Tetragonal Cs2US4 from first principles

Cs2US4 was derived from Rb2UO4 (I4/mmm) by replacing Rb by Cs, then replacing O by S.

How was it computed?
r2SCAN: meta-GGA DFT (our DFT code), gave the structure
HSE06: hybrid DFT (VASP), relaxed for itself
PBEsol: plane-wave DFT (our DFT code), relaxed for itself
GAM: plane-wave DFT (VASP), relaxed for itself

Computing times, on virtual CPUs of a shared AMD EPYC server
Method | k-points | One run
r2SCAN (our DFT code) | 5×5×5 | 48 s on 1 CPU
PBEsol (our DFT code) | 5×5×5 | 22 s on 1 CPU
GAM (VASP) | 5×5×5 | not given
r2SCAN+D4 (our DFT code) | 5×5×5 | 20 s on 1 CPU
HSE06 (VASP) | 4×4×4 | not given
HSE06 (our DFT code) | 4×4×4 | 3.5 min on 2 CPUs
One run is the wall time to compute the 7-atom cell from scratch, at fixed geometry with those k-points, plus any analysis of its bands, orbitals and charges, which differs between methods. Semilocal runs correct the energies, forces and stresses of HSE06 (VASP) and HSE06 (our DFT code) for a coarse k-mesh, and a single run's time leaves them out.

The formation energy's elemental references include the S8 molecule. Spin-orbit coupling is left out of the properties listed below, though it is strong in a 5f shell. Spin-orbit coupling splits 5f bands by about 1 eV, so the gaps, masses and densities of states of a method without it are rough. GAM is a nonseparable gradient functional of the Minnesota family, made for molecules, including those with transition metals. GAM typically makes a semiconductor's gap 0.7 eV too narrow. The HSE06 k-mesh is coarse, which can put its gap about 0.05 eV off.

Where are the atoms?
Tetragonal, I4/mmm (No. 139), with a = 5.223 Å, c = 17.357 Å
S 4c (0, 1/2, 0), 4e (0, 0, 0.1411)
Cs 4e (0, 0, 0.3514)
U 2a (0, 0, 0)

U has 6 S at 2.45 to 2.61 Å.

What is known of its stability?
At 0 K, r2SCAN finds no imaginary vibration at the zone centre.

What does the calculation predict?
Property | r2SCAN | HSE06 | PBEsol | GAM
Band gap (eV) | 0.73 | 1.52 | 0.63 | 0.45
Formation energy (eV/atom) | −1.561 | −1.463 | −1.328 | −1.162
Volume per atom (Å³) | 33.82 | 33.54 | 32.53 | 34.80
Bulk modulus (GPa) | n/a | n/a | 29 | 26
Harmonic-mean electron mass (m_e) | 0.995 | n/a | 0.866 | 0.939
Harmonic-mean hole mass (m_e) | 0.91 | n/a | 0.82 | 0.59
Shear modulus (GPa) | n/a | n/a | 13 | 11

In r2SCAN the gap is direct; the valence edge is mainly S p; the conduction edge is mainly U f.